Crystal record: CaOs2Al3 (P4/mmm)

CaOs2Al3 was built from MgRu2Al3 (P4/mmm) by replacing Mg by Ca, then replacing Ru by Os.

Our DFT code relaxed the cell in r2SCAN, with our DFT code's soft PAW datasets, plane waves to 500 eV, Gaussian smearing of 0.1 eV. A copy was also relaxed with the hybrid HSE06 (our DFT code) and PBEsol (our DFT code).

Computing times, on virtual CPUs of a shared AMD EPYC server
Method | k-points | One run
r2SCAN (our DFT code) | 12×12×4 | 44 s on 1 CPU
r2SCAN (VASP) | 12×12×4 | not given
PBEsol (our DFT code) | 12×12×4 | 23 s on 1 CPU
r2SCAN+rVV10 (VASP) | 12×12×4 | not given
r2SCAN+SOC (VASP) | 12×12×4 | not given
TM (VASP) | 12×12×4 | not given
HISS (our DFT code) | 10×10×3 | 56 s on 2 CPUs
HSE06 (our DFT code) | 10×10×3 | 49 s on 2 CPUs
One run is the wall time to compute the 6-atom cell from scratch, at fixed geometry with those k-points, plus any analysis of its bands, orbitals and charges, which differs between methods.

HSE06 tends to make a metal's bands too wide and its moments too large, so a GGA is often nearer to measurement. The density of states is a broadened average over interpolated bands, and can be 20% or more from the value at the Fermi level itself.

Property | Method and value
Formation energy (eV/atom) | r2SCAN gives −0.338, HSE06 gives −0.357, PBEsol gives −0.269
Volume per atom (Å³) | r2SCAN gives 16.55, HSE06 gives 16.51, PBEsol gives 16.33
Bulk modulus (GPa) | HSE06 gives 120, PBEsol gives 119
Density of states at E_F (states/eV per atom) | r2SCAN gives 0.64, HSE06 gives 0.38, PBEsol gives 0.70

It has no band gap in r2SCAN. It has none in HISS or HSE06 either. RPA@r2SCAN in the program VASP has no result, as it didn't converge within the allowed steps.

At 0 K, r2SCAN finds no imaginary vibration at the zone centre, though the machine-learned potential SevenNet-0 finds it unstable, with imaginary vibration in a supercell of 24 atoms (down to 79i cm⁻¹).

The crystal is tetragonal (P4/mmm). Its primitive cell in JSON:
{"lattice_angstrom": [[3.0925, 0.0, 0.0], [0.0, 3.0925, 0.0], [0.0, 0.0, 10.3829]], "species": ["Ca", "Al", "Al", "Al", "Os", "Os"], "fractional": [[0.0, 0.0, 0.0], [0.5, 0.5, 0.5], [0.5, 0.5, 0.2298], [0.5, 0.5, 0.7702], [0.0, 0.0, 0.3557], [0.0, 0.0, 0.6443]]}